Crystal record: Pb4MgS2Te2Se (Pm)

Pb4MgS2Te2Se was derived from Pb4HgS2Te3 (R3m; itself made from PbTe by substitution) by replacing Hg by Mg, then replacing 33.3% of the Te by Se in an ordered pattern.

Method
Structure relaxed by LDA in the program VASP. Also run on that structure: MS2 (GPAW). Relaxed separately: the machine-learned potential MACE-MPA-0.

Computing times, on virtual CPUs of a shared server
Method | k-points | One run
LDA (VASP) | 5×3×1 | not given
MS2 (GPAW) | 5×3×1 | 25 min on 8 CPUs
MACE-MPA-0 | n/a | under 1 s on 1 CPU
One run is the wall time to compute the 20-atom cell from scratch, at fixed geometry with those k-points, plus any analysis of its bands, orbitals and charges, which differs between methods.

Spin-orbit coupling is left out of the properties listed below, though the crystal holds Pb and Te. The formation energy's elemental references include the S8 molecule.

Structure
The crystal is monoclinic (Pm). Its primitive cell in fractional coordinates:
a, b, c = 4.198, 7.426, 17.519 Å; α, β, γ = 98.47°, 90°, 90°
S 0 0.0047 0.008
S 0.5 0.5075 0.014
S 0 0.7952 0.3744
S 0.5 0.2541 0.3796
Se 0.5 0.9189 0.2109
Se 0 0.6027 0.8111
Te 0 0.4111 0.2204
Te 0 0.1959 0.5917
Te 0.5 0.6748 0.5827
Te 0.5 0.0969 0.8075
Mg 0 0.0834 0.3045
Mg 0.5 0.6562 0.297
Pb 0 0.7138 0.107
Pb 0.5 0.2079 0.1033
Pb 0.5 0.9914 0.4794
Pb 0 0.4709 0.4674
Pb 0 0.8817 0.6964
Pb 0.5 0.4119 0.7081
Pb 0 0.318 0.9189
Pb 0.5 0.8029 0.9179

Properties
Band gap (eV): LDA gives 0.23, MS2 gives 0.32
Formation energy (eV/atom): LDA gives −0.600, MACE-MPA-0 gives −0.592
Volume per atom (Å³): LDA gives 27.01, MACE-MPA-0 gives 29.52
Bulk modulus (GPa): MACE-MPA-0 gives 36

mBJ in the program VASP has no result, as it failed a test of convergence.

Stability
At 0 K, MACE-MPA-0 finds no imaginary vibration in a supercell of 40 atoms.